Relaxed structures: Bi4S3Te3

One point defect at a time was put into Bi4S3Te3: S vacancy (site 2 of 3); Te vacancy (next to 6 Bi). The perfect cell has 30 atoms. Its lattice was held, and the atoms relaxed.

Bi4S3Te3 (P1), relaxed in PBE+D3(BJ) (GPAW):
30
Lattice="0.8597 -4.1897 -7.1877 9.6807 2.0948 -0.0772 -0.8597 -8.3794 7.1877" pbc="T T T"
Bi 8.297 -2.095 -5.164
S 3.889 -4.191 -4.439
Te 0.512 -6.283 -3.582
Te 0.512 -2.094 -3.582
Te 6.419 -6.284 -2.837
Te 6.419 -2.095 -2.837
Bi 2.325 -8.38 -2.104
Bi 2.325 -4.19 -2.104
Bi 8.051 -8.379 -1.363
Bi 8.051 -4.189 -1.363
Bi 8.051 0.001 -1.363
S 3.57 -10.473 -0.787
S 3.57 -6.283 -0.787
S 3.57 -2.093 -0.787
S 0.207 -8.379 -0.021
S 0.207 -4.189 -0.021
S 0.207 0.001 -0.021
Te 5.77 -8.38 0.667
Te 5.77 -4.191 0.667
Te 5.77 -0.001 0.667
Bi 1.833 -10.475 1.352
Bi 1.833 -6.285 1.352
Bi 1.833 -2.096 1.352
Bi 7.437 -6.285 2.023
Bi 7.437 -2.095 2.023
S 3.029 -8.381 2.749
S 3.029 -4.191 2.749
Te -0.348 -6.283 3.606
Te 5.559 -6.284 4.35
Bi 1.466 -8.38 5.083

A neutral S vacancy (site 2 of 3) in Bi4S3Te3 (P1), 30-atom cell, relaxed in PBE+D3(BJ) (GPAW):
29
Lattice="0.8597 -4.1897 -7.1877 9.6807 2.0948 -0.0772 -0.8597 -8.3794 7.1877" pbc="T T T"
Bi 8.237 -2.069 -5.161
S 3.897 -4.127 -4.491
Te 0.581 -6.27 -3.652
Te 0.51 -2.092 -3.531
Te 6.442 -6.236 -2.862
Te 6.415 -2.108 -2.827
Bi 2.397 -8.41 -2.195
Bi 2.314 -4.223 -2.094
Bi 7.905 -8.35 -1.387
Bi 8.206 -4.193 -1.352
Bi 7.983 -0.004 -1.388
S 3.569 -6.291 -0.803
S 3.675 -2.103 -0.803
S 3.594 -10.497 -0.749
S 0.21 -4.181 -0.064
S 0.09 -8.355 -0.021
Te 5.861 -4.197 0.63
Te 5.692 -8.357 0.69
Te 5.769 -0.043 0.726
Bi 1.848 -1.878 1.171
Bi 1.863 -10.399 1.348
Bi 1.841 -6.311 1.39
Bi 7.479 -6.305 2.02
Bi 7.521 -2.136 2.031
S 2.997 -8.428 2.669
S 3.044 -4.265 2.766
Te -0.341 -6.346 3.664
Te 5.495 -6.299 4.314
Bi 1.299 -8.451 5.458

A neutral Te vacancy (next to 6 Bi) in Bi4S3Te3 (P1), 30-atom cell, relaxed in PBE+D3(BJ) (GPAW):
29
Lattice="0.8597 -4.1897 -7.1877 9.6807 2.0948 -0.0772 -0.8597 -8.3794 7.1877" pbc="T T T"
Bi 8.368 -1.992 -5.167
S 3.874 -4.087 -4.421
Te 0.548 -6.22 -3.576
Te 6.449 -6.261 -2.886
Te 6.453 -2.067 -2.882
Bi 2.249 -3.898 -2.198
Bi 2.296 -8.396 -2.009
Bi 8.27 0.006 -1.476
Bi 8.015 -8.372 -1.393
Bi 8.055 -4.177 -1.401
S 3.49 -6.22 -0.813
S 3.668 -2.087 -0.766
S 3.328 -10.537 -0.629
S 0.151 -8.317 -0.044
S 0.224 -4.136 0.035
S 0.136 -0.112 -0.02
Te 5.692 -8.392 0.628
Te 6.042 0.054 0.59
Te 5.848 -4.209 0.699
Bi 1.845 -6.265 1.333
Bi 1.705 -10.468 1.439
Bi 1.868 -2.114 1.416
Bi 7.432 -6.346 2.011
Bi 7.607 -2.109 2.053
S 2.939 -8.464 2.768
S 3.028 -4.211 2.793
Te -0.351 -6.363 3.639
Te 5.581 -6.334 4.35
Bi 1.271 -8.734 4.987
